Computed properties of Zr2TiSe5Te (P3m1)

Zr2TiSe5Te was derived from Hf2TiSe5Te (P3m1; itself made from HfSe2 by substitution) by replacing Hf by Zr.

We optimised the atoms and lattice with plane-wave r2SCAN+rVV10 in VASP, keeping the symmetry. For comparison we relaxed it with rev-vdW-DF2 (VASP).

Computing times, on virtual CPUs of a shared Intel Xeon server
Method | k-points | One run
r2SCAN+rVV10 (VASP) | 10×10×2 | 3.9 min on 4 CPUs
rev-vdW-DF2 (VASP) | 10×10×2 | 2.6 min on 4 CPUs
rMS-RPBEl (VASP) | 10×10×2 | 7.9 min on 1 CPU
HSE06 (VASP) | 5×5×1 | 4.2 min on 8 CPUs
HSEsol (VASP) | 5×5×1 | 4.2 min on 8 CPUs
One run is the wall time to compute the 9-atom cell from scratch, at fixed geometry with those k-points, plus any analysis of its bands, orbitals and charges, which differs between methods.

The density of states is a broadened average over interpolated bands, and can be 20% or more from the value at the Fermi level itself.

The crystal is trigonal (P3m1). Its primitive cell in JSON:
{"lattice_angstrom": [[3.7451, 0.0, 0.0], [-1.8725, 3.2433, 0.0], [0.0, 0.0, 18.7661]], "species": ["Ti", "Se", "Se", "Se", "Se", "Se", "Te", "Zr", "Zr"], "fractional": [[0.0, 0.0, 0.6652], [0.6667, 0.3333, 0.2577], [0.6667, 0.3333, 0.5886], [0.3333, 0.6667, 0.4273], [0.6667, 0.3333, 0.903], [0.3333, 0.6667, 0.7422], [0.3333, 0.6667, 0.088], [0.0, 0.0, 0.9851], [0.0, 0.0, 0.3427]]}

Property | Method and value
Formation energy (eV/atom) | r2SCAN+rVV10 gives −1.372, rev-vdW-DF2 gives −1.194
Volume per atom (Å³) | r2SCAN+rVV10 gives 25.33, rev-vdW-DF2 gives 24.60
Density of states at E_F (states/eV per atom) | r2SCAN+rVV10 gives 0.22, rev-vdW-DF2 gives 0.28

It has no band gap in r2SCAN+rVV10, and the states at the Fermi level are mainly Ti d and Zr d.